Na2InAl (F-43m)

Na2InAl was modelled from Na2InGa (F-43m; itself made from LiIn by substitution) by replacing Ga by Al.

How was it computed?
We optimised the atoms and lattice with plane-wave PBEsol in VASP, keeping the symmetry. For comparison we relaxed it with the machine-learned potential SevenNet-l3i5, r2SCAN (VASP) and PBEsol+D3(BJ) (GPAW).

Computing times, on virtual CPUs of a shared server
Method | k-points | One run
PBEsol (VASP) | 9×9×9 | not given
PBEsol+D3(BJ) (GPAW) | 9×9×9 | 60 s on 2 CPUs
r2SCAN (VASP) | 9×9×9 | not given
SevenNet-l3i5 | n/a | under 1 s on 1 CPU
One run is the wall time to compute the 4-atom cell from scratch, at fixed geometry with those k-points, plus any analysis of its bands, orbitals and charges, which differs between methods.

The density of states is a broadened average over interpolated bands, and can be 20% or more from the value at the Fermi level itself. The Fermi velocity is from interpolated bands, which at times puts it 10 to 20% too low.

What does the calculation predict?
Formation energy (eV/atom): PBEsol gives −0.001, SevenNet-l3i5 gives −0.031, r2SCAN gives −0.085, PBEsol+D3(BJ) gives −0.039
Volume per atom (Å³): PBEsol gives 22.38, SevenNet-l3i5 gives 23.56, r2SCAN gives 22.32, PBEsol+D3(BJ) gives 20.90
Bulk modulus (GPa): PBEsol gives 30, SevenNet-l3i5 gives 29
Density of states at E_F (states/eV per atom): PBEsol gives 0.20, r2SCAN gives 0.12, PBEsol+D3(BJ) gives 0.16
Shear modulus (GPa): PBEsol gives 17, SevenNet-l3i5 gives 8
Debye temperature from elasticity (K): PBEsol gives 261, SevenNet-l3i5 gives 186
Highest phonon at Γ (cm⁻¹): PBEsol gives 203, SevenNet-l3i5 gives 199
Mean Fermi velocity (10⁵ m/s): PBEsol gives 6.4, PBEsol+D3(BJ) gives 6.2

It has no band gap in PBEsol.

What is known of its stability?
At 0 K, PBEsol finds no imaginary vibration at the zone centre.

Where are the atoms?
{"space_group": "F-43m (No. 216)", "abc_angstrom": [7.102, 7.102, 7.102], "angles": [90, 90, 90], "sites": [["Na", "4b", 0, 0, 0.5], ["Na", "4d", 0.25, 0.25, 0.75], ["Al", "4c", 0.25, 0.25, 0.25], ["In", "4a", 0, 0, 0]]}